Relaxed structures: YTaN2O

The crystal structure of YTaN2O was changed from Fmmm to C2/m, P3221 or Ima2. The composition was held, and the atoms and the lattice relaxed within each structure's symmetry.

YTaN2O (Fmmm), unstable to distortion according to a learned potential, relaxed in PBEsol (GPAW):
{"group": "Fmmm", "cell": {"a": 7.661, "b": 7.741, "c": 8.154}, "sites": [["N", "8f", 0.25, 0.25, 0.25], ["N", "8g", 0.1679, 0, 0], ["O", "8h", 0, 0.1654, 0.5], ["Ta", "8e", 0.25, 0.25, 0], ["Y", "8i", 0, 0, 0.2444]]}
